Relaxed structures: Y2Sc3N5

In Y2Sc3N5, every Sc atom was replaced by Ga or In. Each began in the structure of Y2Sc3N5, and the atoms and the lattice relaxed within its symmetry.

Y2In3N5 (I4/mmm), held on the lattice of Y2Sc3N5, relaxed in PBEsol (VASP):
{"group": "I4/mmm", "cell": {"a": 3.294, "c": 23.09}, "sites": [["In", "2a", 0, 0, 0], ["In", "4e", 0, 0, 0.4022], ["N", "2b", 0, 0, 0.5], ["N", "4e", 0, 0, 0.0963], ["N", "4e", 0, 0, 0.2999], ["Y", "4e", 0, 0, 0.1968]]}
